Relaxed structures: MgCd3

In MgCd3, one Cd atom in 18 was replaced by Li or Ag. All runs used one cell of 24 atoms, in which the atoms and the lattice relaxed.

MgCd3 (P63/mmc), relaxed in PBEsol (VASP):
{"group": "P6_3/mmc", "cell": {"a": 6.163, "c": 5.004}, "sites": [["Cd", "6h", 0.167, 0.334, 0.25], ["Mg", "2d", "1/3", "2/3", 0.75]]}

Li substituting for Cd in MgCd3 (P63/mmc), 1 in 18, relaxed in PBEsol (VASP):
24
Lattice="6.1454 -0.0242 4.8979 -3.1236 5.4102 4.9349 -3.0517 -5.3341 4.8979" pbc="T T T"
Cd -1.562 -0.863 3.68
Cd 1.525 -0.882 3.682
Cd -0.008 1.858 3.705
Cd -1.5 -4.432 6.125
Mg -3.077 -1.76 6.147
Mg 3.056 -1.802 6.125
Cd 1.526 0.923 6.132
Cd 4.6 0.877 6.136
Mg -0.045 3.61 6.14
Cd -0.032 -1.738 6.167
Cd -1.571 0.889 6.181
Cd -3.121 3.63 6.152
Cd 3.087 -3.588 8.569
Mg 0.027 -3.545 8.566
Cd -4.576 -0.851 8.583
Cd 1.497 -0.886 8.593
Li -1.502 -0.827 8.593
Cd -0.054 1.8 8.593
Mg 3.052 1.802 8.593
Mg -3.091 1.856 8.619
Cd 1.488 4.473 8.608
Cd -0.051 -1.744 11.004
Cd -1.556 0.902 11.019
Cd 1.527 0.921 11.054

Ag substituting for Cd in MgCd3 (P63/mmc), 1 in 18, relaxed in PBEsol (VASP):
24
Lattice="6.1918 -0.003 4.875 -3.0968 5.3638 4.8729 -3.0933 -5.3638 4.875" pbc="T T T"
Cd 1.555 -0.912 3.65
Cd -1.549 -0.905 3.652
Cd 0.008 1.808 3.659
Mg 0.039 3.588 6.048
Cd -1.55 -4.473 6.094
Mg -3.064 -1.761 6.137
Cd -0.014 -1.784 6.11
Mg 3.09 -1.794 6.094
Cd -1.535 0.873 6.112
Cd 1.565 0.89 6.091
Cd 4.639 0.905 6.09
Cd -3.087 3.565 6.095
Cd 3.087 -3.565 8.538
Mg -0.031 -3.533 8.523
Cd -4.62 -0.897 8.526
Ag -1.573 -0.911 8.53
Cd 1.516 -0.893 8.54
Mg -3.073 1.736 8.537
Cd -0.013 1.756 8.52
Mg 3.098 1.786 8.53
Cd 1.537 4.471 8.533
Cd -0.009 -1.77 10.948
Cd -1.55 0.876 10.95
Cd 1.555 0.907 10.969
